Crystal record: ZnCdIn2Al2O8 (Imm2)

This crystal was derived from CdInAlO4 (Imma; itself made from CdIn2O4 by substitution) by replacing 50% of the Cd by Zn in an ordered pattern.

Structure relaxed by r2SCAN in the program VASP. Also run on that structure: the hybrid HSE06 (VASP). Relaxed separately: PBE (VASP).

Computing times, on virtual CPUs of a shared server
Method | k-points | One run
r2SCAN (VASP) | 6×6×6 | not given
r2SCAN (GPAW) | 6×6×6 | 7.2 min on 8 CPUs
PBE (VASP) | 6×6×6 | not given
mBJ (VASP) | 6×6×6 | not given
HSE06 (VASP) | 3×3×3 | not given
One run is the wall time to compute the 14-atom cell from scratch, at fixed geometry with those k-points, plus any analysis of its bands, orbitals and charges, which differs between methods.

The crystal is orthorhombic (Imm2). Its primitive cell in extended XYZ format, in Å:
14
Lattice="-2.9774 3.1363 4.3672 2.9774 -3.1363 4.3672 2.9774 3.1363 -4.3672" pbc="T T T"
O 0 0.31 2.151
O 1.519 1.568 4.139
O 1.458 4.704 -0.229
O 2.977 0.226 2.195
O 1.566 -1.568 4.67
O 0 2.826 2.151
O 2.977 2.91 2.195
O 1.412 1.568 0.303
Al -1.478 1.568 2.183
Al 1.478 1.568 2.183
Zn 0 1.568 5.429
Cd 2.977 1.568 -1.162
In 2.977 -0.003 4.365
In 2.977 -3.133 4.365

Property | r2SCAN | HSE06 | PBE
Band gap (eV) | 2.33 | 3.37 | 1.64
Formation energy (eV/atom) | −2.232 | n/a | −1.950
Volume per atom (Å³) | 11.65 | n/a | 12.07
Harmonic-mean electron mass (m_e) | 0.269 | n/a | 0.228

In r2SCAN the gap is direct; the valence edge is mainly O p.

At 0 K, the machine-learned potential MACE-MPA-0 finds no imaginary vibration at the zone centre. Its r2SCAN energy of mixing from CdInAlO4 and ZnInAlO4 in the Imma structure is +12 meV/atom.